Orthorhombic Sm3NiSi2 from first principles

The starting structure is Materials Project mp-617312.

VASP relaxed the atoms and the lattice in PBE, with PBE PAW potentials (Si, Ni_pv, Sm_3), a 520 eV cutoff, Gaussian smearing of 0.1 eV and 2×6×2 k-points along the computed cell's own vectors. The spins are collinear and spin–orbit coupling is left out, so no moment has an orbital part. An atom's moment is the part within a sphere round it, so the atoms' moments needn't add up to the cell's. In a test, a search of spin orders like the one below ended with antiparallel spins for three in four known antiferromagnets, and with parallel ones for seven in eight ferromagnets.

Computing times, on virtual CPUs of a shared server
Method | k-points | Work | Runs | Total CPU time
PBE (VASP) | 2×6×2 | 1 cell of 24 atoms, relaxed | 6 | 7.5 h
A total includes any relaxation, mostly from another method's geometry, and further runs for band edges, spin states, other properties or references, whose cells and meshes can differ.

The 4f electrons of Sm are frozen in the core, as in Sm³⁺, so no computed moment includes theirs. By Hund's rules the free ion has 0.71 μB, from spin and orbit together, and a crystal's field can lower that. The PBE formation energy is against the pure elements, each relaxed by the same method, and has no fitted corrections. In a test on known compounds, such values lay typically 0.05 eV per atom from measured enthalpies, and over 0.18 in one case of ten. It doesn't show whether the crystal is stable against other compounds.

Property | Method and value
Net spin moment of the 24-atom cell, without the 4f electrons of Sm | PBE gives 0.00 μB
Formation energy | PBE gives −0.685 eV/atom
Volume | PBE gives 23.19 Å³ per atom

In PBE the state given has no atom with a moment of 0.1 μB or more, and no gap or one of under 0.1 eV. Its spins started with sizes of 1.5 μB on Ni. The crystal was first relaxed from a start with parallel spins, and two other patterns of signs were then tried at that geometry. The lower lay 3 meV per atom of Ni below the first state, so it was relaxed in its turn and is the one given. The first had no atom with a moment of 0.1 μB or more, with a net moment of 2.43 μB for this cell. So small a difference leaves the true order open. The relaxation kept the symmetry of the atoms and their starting spins. Any distortions of under 0.02 Å were then averaged out.

The crystal is orthorhombic (Pnma). Its 24-atom cell in JSON:
{"lattice_angstrom": [[11.5363, 0.0, 0.0], [0.0, 4.1869, 0.0], [0.0, 0.0, 11.5209]], "species": ["Si", "Si", "Si", "Si", "Si", "Si", "Si", "Si", "Ni", "Ni", "Ni", "Ni", "Sm", "Sm", "Sm", "Sm", "Sm", "Sm", "Sm", "Sm", "Sm", "Sm", "Sm", "Sm"], "fractional": [[0.3003, 0.25, 0.492], [0.4708, 0.25, 0.8125], [0.9708, 0.25, 0.6875], [0.1997, 0.75, 0.992], [0.6997, 0.75, 0.508], [0.8003, 0.25, 0.008], [0.5292, 0.75, 0.1875], [0.0292, 0.75, 0.3125], [0.6299, 0.25, 0.1357], [0.3701, 0.75, 0.8643], [0.1299, 0.25, 0.3643], [0.8701, 0.75, 0.6357], [0.5604, 0.25, 0.3767], [0.1156, 0.75, 0.5593], [0.7886, 0.75, 0.1966], [0.7114, 0.25, 0.6966], [0.4396, 0.75, 0.6233], [0.9396, 0.75, 0.8767], [0.2114, 0.25, 0.8034], [0.8844, 0.25, 0.4407], [0.2886, 0.75, 0.3034], [0.0604, 0.25, 0.1233], [0.6156, 0.75, 0.9407], [0.3844, 0.25, 0.0593]]}

Spin moments in μB, without the 4f electrons of Sm, in the same order of atoms:
PBE: 0.00 0.00 0.00 0.00 0.00 0.00 0.00 0.00 0.01 −0.01 −0.01 0.01 0.04 −0.04 0.07 0.07 −0.04 0.04 −0.07 0.04 −0.07 −0.04 0.04 −0.04